Relaxed structures: KH

Films of KH with (110) faces were cut to different thicknesses. Each has the bulk's composition, and bare surfaces. The in-plane lattice was held at the bulk's, and all atoms relaxed.

The (110) surface of KH (Fm-3m), 4.0 Å film, relaxed in PBEsol (GPAW):
4
Lattice="3.9404 0 0 0 5.5726 0 0 0 14.9813" pbc="T T F"
K 1.97 2.786 6.624
H 1.97 0 6.72
H 0 2.786 8.261
K 0 0 8.358

The (110) surface of KH (Fm-3m), 7.9 Å film, relaxed in PBEsol (GPAW):
8
Lattice="3.9404 0 0 0 5.5726 0 0 0 18.944" pbc="T T F"
K 1.97 2.786 6.586
H 1.97 0 6.657
H 0 2.786 8.388
K 0 0 8.453
K 1.97 2.786 10.491
H 1.97 0 10.556
H 0 2.786 12.287
K 0 0 12.359

The (110) surface of KH (Fm-3m), 11.9 Å film, relaxed in PBEsol (GPAW):
12
Lattice="3.9404 0 0 0 5.5726 0 0 0 22.9067" pbc="T T F"
H 1.97 0 6.639
K 1.97 2.786 6.579
H 0 2.786 8.403
K 0 0 8.451
H 1.97 0 10.498
K 1.97 2.786 10.46
K 0 0 12.447
H 0 2.786 12.408
H 1.97 0 14.503
K 1.97 2.786 14.456
K 0 0 16.327
H 0 2.786 16.268

The (110) surface of KH (Fm-3m), 15.9 Å film, relaxed in PBEsol (GPAW):
16
Lattice="3.9404 0 0 0 5.5726 0 0 0 26.8694" pbc="T T F"
H 1.97 0 6.631
K 1.97 2.786 6.575
K 0 0 8.444
H 0 2.786 8.402
H 1.97 0 10.484
K 1.97 2.786 10.455
K 0 0 12.446
H 0 2.786 12.423
H 1.97 0 14.446
K 1.97 2.786 14.424
K 0 0 16.414
H 0 2.786 16.386
K 1.97 2.786 18.425
H 1.97 0 18.467
H 0 2.786 20.238
K 0 0 20.294
